Crystal record: CsScBiH (P3m1)

CsScBiH was derived from CsInBiH (P3m1) by replacing In by Sc.

How was it computed?
We optimised the atoms and lattice with plane-wave r2SCAN in our DFT code, keeping the symmetry. For comparison we relaxed it with the hybrid HSE06 (VASP) and PBEsol (our DFT code).

Computing times, on virtual CPUs of a shared Intel Xeon server
Method | k-points | One run
r2SCAN (our DFT code) | 7×7×4 | 34 s on 1 CPU
r2SCAN (VASP) | 7×7×4 | not given
PBEsol (our DFT code) | 7×7×4 | 20 s on 1 CPU
r2SCAN+D3(BJ)-ATM (our DFT code) | 7×7×4 | 18 s on 1 CPU
SCAN0 (VASP) | 4×4×3 | not given
HSE06 (VASP) | 4×4×3 | not given
RPA@r2SCAN (VASP) | n/a | not given
One run is the wall time to compute the 4-atom cell from scratch, at fixed geometry with those k-points, plus any analysis of its bands, orbitals and charges, which differs between methods. Semilocal runs correct the energies, forces and stresses of SCAN0 (VASP) and HSE06 (VASP) for a coarse k-mesh, and a single run's time leaves them out. The RPA's time for a cell covers about twenty starts of its program, on the primitive cell and several k-meshes, which count as one run.

Spin-orbit coupling is left out of the properties listed below, though the crystal holds Bi. The HSE06 k-mesh is coarse, which can put its gap about 0.05 eV off.

Where are the atoms?
The crystal is trigonal (P3m1). Its primitive cell in POSCAR format:
CsScBiH
1.0
4.8867 0 0
-2.4433 4.232 0
0 0 6.7604
H Sc Cs Bi
1 1 1 1
Direct
0.3333 0.6667 0.1628
0.3333 0.6667 0.4419
0 0 0.9913
0.6667 0.3333 0.5394

Cs has 3 H at 3.05 Å.

What does the calculation predict?
Property | r2SCAN | HSE06 | PBEsol
Band gap (eV) | 1.96 | 2.37 | 1.71
Formation energy (eV/atom) | −0.540 | −0.494 | −0.384
Volume per atom (Å³) | 34.95 | 34.85 | 33.42
Mean static permittivity | 9.5 | n/a | 10.4
Bulk modulus (GPa) | n/a | n/a | 19
Harmonic-mean hole mass (m_e) | n/a | 1.83 | n/a

In r2SCAN the gap is nearly direct; the valence edge is mainly Bi p and Sc d; the conduction edge is mainly Sc d. SCAN0 typically makes a semiconductor's gap 0.7 eV too wide. The hybrid SCAN0 in the program VASP disagrees on the band gap, giving 3.24 eV.

What is known of its stability?
At 0 K, r2SCAN finds no imaginary vibration at the zone centre. The RPA's numerical error is about 5 meV per atom in a crystal with a clear gap and 15 in one without, or at times three times that, so it doesn't resolve smaller differences. In RPA@r2SCAN (VASP), at the r2SCAN geometry, this crystal's formation energy from the elements is −0.483 eV/atom.